Relaxed structures: GaAl2N2P

In GaAl2N2P, one Al atom in 16 (site 3 of 4) was replaced by Mg or Pb. All runs used one cell of 48 atoms, in which the atoms and the lattice relaxed.

GaAl2N2P (P3m1), relaxed in r2SCAN+SOC:
{"group": "P3m1", "cell": {"a": 3.354, "c": 16.638}, "sites": [["Al", "1a", 0, 0, 0.2066], ["Al", "1c", "2/3", "1/3", 0.35], ["Al", "1c", "2/3", "1/3", 0.6459], ["Al", "1c", "2/3", "1/3", 0.9994], ["Ga", "1a", 0, 0, 0.4978], ["Ga", "1a", 0, 0, 0.7941], ["N", "1a", 0, 0, 0.3796], ["N", "1a", 0, 0, 0.6758], ["N", "1c", "2/3", "1/3", 0.2365], ["N", "1c", "2/3", "1/3", 0.532], ["P", "1a", 0, 0, 0.0641], ["P", "1c", "2/3", "1/3", 0.8582]]}

Mg substituting for Al (site 3 of 4) in GaAl2N2P (P3m1), 1 in 16, relaxed in r2SCAN:
{"group": "P3m1", "cell": {"a": 6.69, "c": 16.835}, "sites": [["Al", "1b", "1/3", "2/3", 0.0011], ["Al", "1b", "1/3", "2/3", 0.3554], ["Al", "1b", "1/3", "2/3", 0.6495], ["Al", "3d", 0.3327, 0.1664, 0.3553], ["Al", "3d", 0.3362, 0.1681, 0.0041], ["Al", "3d", 0.3363, 0.1681, 0.6505], ["Al", "3d", 0.504, 0.0081, 0.7888], ["Ga", "1a", 0, 0, 0.2074], ["Ga", "1a", 0, 0, 0.5041], ["Ga", "3d", 0.0006, 0.5003, 0.5026], ["Ga", "3d", 0.0014, 0.5007, 0.2083], ["Mg", "1a", 0, 0, 0.7908], ["N", "1a", 0, 0, 0.3237], ["N", "1a", 0, 0, 0.6202], ["N", "1b", "1/3", "2/3", 0.4668], ["N", "1b", "1/3", "2/3", 0.7623], ["N", "3d", 0.0006, 0.5003, 0.3243], ["N", "3d", 0.0017, 0.5008, 0.618], ["N", "3d", 0.3328, 0.1664, 0.4671], ["N", "3d", 0.3538, 0.1769, 0.7607], ["P", "1a", 0, 0, 0.9415], ["P", "1b", "1/3", "2/3", 0.1417], ["P", "3d", 0.335, 0.1675, 0.1437], ["P", "3d", 0.5007, 0.0015, 0.9351]]}

Mg substituting for Al (site 3 of 4) in GaAl2N2P (P3m1), 1 in 16, relaxed in PBEsol:
{"group": "P3m1", "cell": {"a": 6.676, "c": 16.865}, "sites": [["Al", "1b", "1/3", "2/3", 0.0008], ["Al", "1b", "1/3", "2/3", 0.3557], ["Al", "1b", "1/3", "2/3", 0.6491], ["Al", "3d", 0.3327, 0.1663, 0.3554], ["Al", "3d", 0.3359, 0.1679, 0.6502], ["Al", "3d", 0.3375, 0.1688, 0.0046], ["Al", "3d", 0.5037, 0.0075, 0.7881], ["Ga", "1a", 0, 0, 0.208], ["Ga", "1a", 0, 0, 0.504], ["Ga", "3d", 0.0005, 0.5002, 0.5027], ["Ga", "3d", 0.0021, 0.5011, 0.209], ["Mg", "1a", 0, 0, 0.7911], ["N", "1a", 0, 0, 0.324], ["N", "1a", 0, 0, 0.6199], ["N", "1b", "1/3", "2/3", 0.4672], ["N", "1b", "1/3", "2/3", 0.7622], ["N", "3d", 0.0008, 0.5004, 0.3247], ["N", "3d", 0.0016, 0.5008, 0.6181], ["N", "3d", 0.3329, 0.1665, 0.4674], ["N", "3d", 0.3528, 0.1764, 0.7606], ["P", "1a", 0, 0, 0.9415], ["P", "1b", "1/3", "2/3", 0.141], ["P", "3d", 0.3355, 0.1677, 0.1438], ["P", "3d", 0.5009, 0.0018, 0.9339]]}

Mg substituting for Al (site 3 of 4) in GaAl2N2P (P3m1), 1 in 16, relaxed in r2SCAN+SOC:
{"group": "P3m1", "cell": {"a": 6.69, "c": 16.835}, "sites": [["Al", "1b", "1/3", "2/3", 0.0011], ["Al", "1b", "1/3", "2/3", 0.3554], ["Al", "1b", "1/3", "2/3", 0.6495], ["Al", "3d", 0.3327, 0.1664, 0.3553], ["Al", "3d", 0.3362, 0.1681, 0.0041], ["Al", "3d", 0.3363, 0.1681, 0.6505], ["Al", "3d", 0.504, 0.0081, 0.7888], ["Ga", "1a", 0, 0, 0.2074], ["Ga", "1a", 0, 0, 0.5041], ["Ga", "3d", 0.0006, 0.5003, 0.5026], ["Ga", "3d", 0.0014, 0.5007, 0.2083], ["Mg", "1a", 0, 0, 0.7908], ["N", "1a", 0, 0, 0.3237], ["N", "1a", 0, 0, 0.6202], ["N", "1b", "1/3", "2/3", 0.4668], ["N", "1b", "1/3", "2/3", 0.7623], ["N", "3d", 0.0006, 0.5003, 0.3243], ["N", "3d", 0.0017, 0.5008, 0.618], ["N", "3d", 0.3328, 0.1664, 0.4671], ["N", "3d", 0.3538, 0.1769, 0.7607], ["P", "1a", 0, 0, 0.9415], ["P", "1b", "1/3", "2/3", 0.1417], ["P", "3d", 0.3349, 0.1675, 0.1437], ["P", "3d", 0.5007, 0.0014, 0.9351]]}

Mg substituting for Al (site 3 of 4) in GaAl2N2P (P3m1), 1 in 16, relaxed in HSE06:
{"group": "P3m1", "cell": {"a": 6.681, "c": 16.84}, "sites": [["Al", "1b", "1/3", "2/3", 0.001], ["Al", "1b", "1/3", "2/3", 0.3559], ["Al", "1b", "1/3", "2/3", 0.6494], ["Al", "3d", 0.3327, 0.1664, 0.3558], ["Al", "3d", 0.3362, 0.1681, 0.6503], ["Al", "3d", 0.3364, 0.1682, 0.0042], ["Al", "3d", 0.504, 0.0081, 0.7881], ["Ga", "1a", 0, 0, 0.208], ["Ga", "1a", 0, 0, 0.504], ["Ga", "3d", 0.0005, 0.5003, 0.5026], ["Ga", "3d", 0.0016, 0.5008, 0.2088], ["Mg", "1a", 0, 0, 0.7906], ["N", "1a", 0, 0, 0.3241], ["N", "1a", 0, 0, 0.6199], ["N", "1b", "1/3", "2/3", 0.4671], ["N", "1b", "1/3", "2/3", 0.762], ["N", "3d", 0.0006, 0.5003, 0.3247], ["N", "3d", 0.0017, 0.5008, 0.6179], ["N", "3d", 0.3329, 0.1664, 0.4674], ["N", "3d", 0.3535, 0.1768, 0.7604], ["P", "1a", 0, 0, 0.9412], ["P", "1b", "1/3", "2/3", 0.1414], ["P", "3d", 0.335, 0.1675, 0.1436], ["P", "3d", 0.5008, 0.0015, 0.9346]]}

Pb substituting for Al (site 3 of 4) in GaAl2N2P (P3m1), 1 in 16, relaxed in r2SCAN:
{"group": "P3m1", "cell": {"a": 6.734, "c": 16.892}, "sites": [["Al", "1b", "1/3", "2/3", 0], ["Al", "1b", "1/3", "2/3", 0.3556], ["Al", "1b", "1/3", "2/3", 0.6458], ["Al", "3d", 0.3318, 0.1659, 0.3541], ["Al", "3d", 0.3348, 0.1674, 0.6466], ["Al", "3d", 0.3683, 0.1841, 0.005], ["Al", "3d", 0.5034, 0.0069, 0.7858], ["Ga", "1a", 0, 0, 0.2038], ["Ga", "1a", 0, 0, 0.5016], ["Ga", "3d", 0.0006, 0.5003, 0.5003], ["Ga", "3d", 0.0017, 0.5009, 0.2097], ["N", "1a", 0, 0, 0.3217], ["N", "1a", 0, 0, 0.6175], ["N", "1b", "1/3", "2/3", 0.4666], ["N", "1b", "1/3", "2/3", 0.7592], ["N", "3d", 0.0022, 0.5011, 0.6158], ["N", "3d", 0.0022, 0.5011, 0.3255], ["N", "3d", 0.3325, 0.1663, 0.466], ["N", "3d", 0.3663, 0.1831, 0.7565], ["P", "1a", 0, 0, 0.9833], ["P", "1b", "1/3", "2/3", 0.1419], ["P", "3d", 0.0048, 0.5024, 0.931], ["P", "3d", 0.341, 0.1705, 0.145], ["Pb", "1a", 0, 0, 0.8192]]}

Pb substituting for Al (site 3 of 4) in GaAl2N2P (P3m1), 1 in 16, relaxed in PBEsol:
{"group": "P3m1", "cell": {"a": 6.697, "c": 16.952}, "sites": [["Al", "1b", "1/3", "2/3", 0.0022], ["Al", "1b", "1/3", "2/3", 0.3559], ["Al", "1b", "1/3", "2/3", 0.645], ["Al", "3d", 0.3318, 0.1659, 0.3543], ["Al", "3d", 0.3329, 0.1665, 0.6466], ["Al", "3d", 0.3773, 0.1886, 0.0037], ["Al", "3d", 0.5024, 0.0049, 0.7841], ["Ga", "1a", 0, 0, 0.2048], ["Ga", "1a", 0, 0, 0.5014], ["Ga", "3d", 0.0001, 0.5, 0.5007], ["Ga", "3d", 0.5005, 0.001, 0.2106], ["N", "1a", 0, 0, 0.3222], ["N", "1a", 0, 0, 0.6168], ["N", "1b", "1/3", "2/3", 0.4671], ["N", "1b", "1/3", "2/3", 0.7582], ["N", "3d", 0.0017, 0.5008, 0.6161], ["N", "3d", 0.0019, 0.501, 0.3258], ["N", "3d", 0.3328, 0.1664, 0.4663], ["N", "3d", 0.3614, 0.1807, 0.7567], ["P", "1a", 0, 0, 0.9902], ["P", "1b", "1/3", "2/3", 0.1428], ["P", "3d", 0.0103, 0.5051, 0.9282], ["P", "3d", 0.3405, 0.1703, 0.1434], ["Pb", "1a", 0, 0, 0.8239]]}

Pb substituting for Al (site 3 of 4) in GaAl2N2P (P3m1), 1 in 16, relaxed in r2SCAN+SOC:
{"group": "P3m1", "cell": {"a": 6.736, "c": 16.879}, "sites": [["Al", "1b", "1/3", "2/3", 0.0001], ["Al", "1b", "1/3", "2/3", 0.3555], ["Al", "1b", "1/3", "2/3", 0.6459], ["Al", "3d", 0.3318, 0.1659, 0.354], ["Al", "3d", 0.3349, 0.1674, 0.6466], ["Al", "3d", 0.3676, 0.1838, 0.005], ["Al", "3d", 0.5033, 0.0065, 0.7862], ["Ga", "1a", 0, 0, 0.2038], ["Ga", "1a", 0, 0, 0.5016], ["Ga", "3d", 0.0007, 0.5003, 0.5003], ["Ga", "3d", 0.0017, 0.5009, 0.2095], ["N", "1a", 0, 0, 0.3218], ["N", "1a", 0, 0, 0.6176], ["N", "1b", "1/3", "2/3", 0.4666], ["N", "1b", "1/3", "2/3", 0.7594], ["N", "3d", 0.0021, 0.5011, 0.3254], ["N", "3d", 0.0022, 0.5011, 0.6159], ["N", "3d", 0.3325, 0.1663, 0.4661], ["N", "3d", 0.3666, 0.1833, 0.7567], ["P", "1a", 0, 0, 0.9817], ["P", "1b", "1/3", "2/3", 0.1419], ["P", "3d", 0.0047, 0.5024, 0.9312], ["P", "3d", 0.3407, 0.1703, 0.145], ["Pb", "1a", 0, 0, 0.8184]]}

Pb substituting for Al (site 3 of 4) in GaAl2N2P (P3m1), 1 in 16, relaxed in HSE06:
{"group": "P3m1", "cell": {"a": 6.736, "c": 16.823}, "sites": [["Al", "1b", "1/3", "2/3", 0.0007], ["Al", "1b", "1/3", "2/3", 0.3555], ["Al", "1b", "1/3", "2/3", 0.6458], ["Al", "3d", 0.3318, 0.1659, 0.3541], ["Al", "3d", 0.3347, 0.1674, 0.6465], ["Al", "3d", 0.368, 0.184, 0.0047], ["Al", "3d", 0.5032, 0.0064, 0.7858], ["Ga", "1a", 0, 0, 0.2033], ["Ga", "1a", 0, 0, 0.5014], ["Ga", "3d", 0.0005, 0.5003, 0.5001], ["Ga", "3d", 0.0013, 0.5007, 0.2096], ["N", "1a", 0, 0, 0.3219], ["N", "1a", 0, 0, 0.6177], ["N", "1b", "1/3", "2/3", 0.4671], ["N", "1b", "1/3", "2/3", 0.7594], ["N", "3d", 0.0019, 0.5009, 0.3258], ["N", "3d", 0.002, 0.501, 0.6162], ["N", "3d", 0.3325, 0.1662, 0.4665], ["N", "3d", 0.3642, 0.1821, 0.7571], ["P", "1a", 0, 0, 0.9805], ["P", "1b", "1/3", "2/3", 0.1424], ["P", "3d", 0.0057, 0.5028, 0.9309], ["P", "3d", 0.3408, 0.1704, 0.1445], ["Pb", "1a", 0, 0, 0.8183]]}
